Computed properties of Sr4Ca2SnGeS8 (C2/m)

Sr4Ca2SnGeS8 was built from Sr2CaSnTe4 (P2/m) by replacing 50% of the Sn by Ge in an ordered pattern, then replacing Te by S.

How was it computed?
Structure relaxed by r2SCAN in the program VASP. Also run on that structure: the hybrid HSE06 (VASP). Relaxed separately: PBEsol (VASP).

Computing times, on virtual CPUs of a shared AMD EPYC server
Method | k-points | One run
r2SCAN (VASP) | 4×4×4 | not given
PBEsol (VASP) | 4×4×4 | not given
GLLB-SC (GPAW) | 4×4×4 | 3.7 min on 8 CPUs
mBEEF (VASP) | 4×4×4 | not given
N12-SX (VASP) | 2×2×2 | not given
HSE06 (VASP) | 2×2×2 | not given
One run is the wall time to compute the 16-atom cell from scratch, at fixed geometry with those k-points, plus any analysis of its bands, orbitals and charges, which differs between methods.

The formation energy's elemental references include the S8 molecule.

Where are the atoms?
Monoclinic, C2/m (No. 12), with a = 14.345 Å, b = 8.310 Å, c = 8.304 Å, β = 125.0°
Ca 4e (1/4, 1/4, 0)
Sr 2a (0, 0, 0), 2b (0, 1/2, 0), 4f (1/4, 1/4, 1/2)
Ge 2c (0, 0, 1/2)
Sn 2d (0, 1/2, 1/2)
S 4i (0.2435, 0, 0.752), 4i (0.2515, 0, 0.242), 8j (0.0049, 0.245, 0.747)

Sr has 6 S at 2.95 to 3.02 Å; Ca has 6 S at 2.88 to 2.89 Å; Sn has 6 S at 2.92 Å.

What does the calculation predict?
Property | r2SCAN | HSE06 | PBEsol
Band gap (eV) | 2.06 | 2.49 | 1.54
Formation energy (eV/atom) | −1.872 | n/a | −1.695
Volume per atom (Å³) | 25.34 | n/a | 24.47
Harmonic-mean electron mass (m_e) | n/a | n/a | 0.433
Harmonic-mean hole mass (m_e) | 0.74 | n/a | 0.70

In r2SCAN the gap is indirect; the valence edge is mainly S p and Sn s; the conduction edge is mainly Sr d and Ca d.

What is known of its stability?
At 0 K, the machine-learned potential PET-OMat-S finds it unstable, with imaginary vibration at the zone centre (down to 72i cm⁻¹).